Crystal record: Ta5NbC6 (P-3m1)

The starting structure is that of TaC (Fm-3m), with 1/6 of the Ta replaced by Nb in one ordered arrangement.

Method
GPAW relaxed the cell in PBE, with GPAW's PBE PAW data sets, plane waves to 500 eV, Gaussian smearing of 0.1 eV. A copy was also relaxed with the machine-learned potential PET-MAD-S 1.6.

Computing times, on virtual CPUs of a shared server
Method | k-points | One run
PBE (GPAW) | 11×11×2 | 3.2 min on 2 CPUs
r2SCAN (GPAW) | 11×11×2 | 2.9 min on 6 CPUs
PET-MAD-S 1.6 | n/a | under 1 s on 1 CPU
One run is the wall time to compute the 12-atom cell from scratch, at fixed geometry with those k-points, plus any analysis of its bands, orbitals and charges, which differs between methods.

The density of states is a broadened average over interpolated bands, and can be 20% or more from the value at the Fermi level itself. The formation energy's elemental references include diamond-cubic C.

Properties
Formation energy (eV/atom): PBE gives −0.654, PET-MAD-S 1.6 gives −0.727
Volume per atom (Å³): PBE gives 11.22, PET-MAD-S 1.6 gives 11.14
Bulk modulus (GPa): PET-MAD-S 1.6 gives 249
Density of states within 0.4 eV of E_F (states/eV per atom): PBE gives 0.33

It has no band gap in PBE, and the states at the Fermi level are mainly Ta d.

Stability
At 0 K, PET-MAD-S 1.6 finds it unstable, with imaginary vibration in a supercell of 48 atoms (down to 67i cm⁻¹).

Structure
data_Ta5NbC6
_symmetry_space_group_name_H-M 'P-3m1'
_symmetry_Int_Tables_number 164
_cell_length_a 3.164
_cell_length_b 3.164
_cell_length_c 15.529
_cell_angle_alpha 90
_cell_angle_beta 90
_cell_angle_gamma 120
loop_
_atom_site_label
_atom_site_fract_x
_atom_site_fract_y
_atom_site_fract_z
C1 0.6667 0.3333 0.0842
C2 0 0 0.2499
C3 0.3333 0.6667 0.4167
Nb1 0 0 0
Ta1 0.3333 0.6667 0.1662
Ta2 0.6667 0.3333 0.3335
Ta3 0 0 0.5